Relaxed structures: ZrSiO4

In ZrSiO4, every Si atom was replaced by C, Ti or Sn. Each began in the structure of ZrSiO4, and the atoms and the lattice relaxed within its symmetry.

ZrSiO4 (I41/amd), relaxed in vdW-DF (SIESTA):
{"group": "I4_1/amd", "origin": 2, "cell": {"a": 6.709, "c": 6.1}, "sites": [["O", "16h", 0, 0.0659, 0.6947], ["Si", "4a", 0, 0.25, 0.875], ["Zr", "4b", 0, 0.25, 0.375]]}

ZrCO4 (I41/amd), relaxed in LDA (Quantum ESPRESSO):
{"group": "I4_1/amd", "origin": 2, "cell": {"a": 6.346, "c": 5.424}, "sites": [["C", "4a", 0, 0.25, 0.875], ["O", "16h", 0, 0.0788, 0.7155], ["Zr", "4b", 0, 0.25, 0.375]]}

ZrCO4 (I41/amd), relaxed in vdW-DF (SIESTA):
{"group": "I4_1/amd", "origin": 2, "cell": {"a": 6.563, "c": 5.532}, "sites": [["C", "4a", 0, 0.25, 0.875], ["O", "16h", 0, 0.0806, 0.713], ["Zr", "4b", 0, 0.25, 0.375]]}

ZrTiO4 (I41/amd), relaxed in PBEsol (VASP):
{"group": "I4_1/amd", "origin": 2, "cell": {"a": 6.791, "c": 6.352}, "sites": [["O", "16h", 0, 0.0564, 0.6819], ["Ti", "4a", 0, 0.25, 0.875], ["Zr", "4b", 0, 0.25, 0.375]]}

ZrSnO4 (I41/amd), relaxed in PBEsol (VASP):
{"group": "I4_1/amd", "origin": 2, "cell": {"a": 6.795, "c": 6.814}, "sites": [["O", "16h", 0, 0.0593, 0.6625], ["Sn", "4a", 0, 0.25, 0.875], ["Zr", "4b", 0, 0.25, 0.375]]}

ZrCO4 (I41/amd), held on the lattice of ZrSiO4, relaxed in PBEsol (VASP):
{"group": "I4_1/amd", "origin": 2, "cell": {"a": 6.618, "c": 5.986}, "sites": [["C", "4a", 0, 0.25, 0.875], ["O", "16h", 0, 0.0841, 0.7162], ["Zr", "4b", 0, 0.25, 0.375]]}
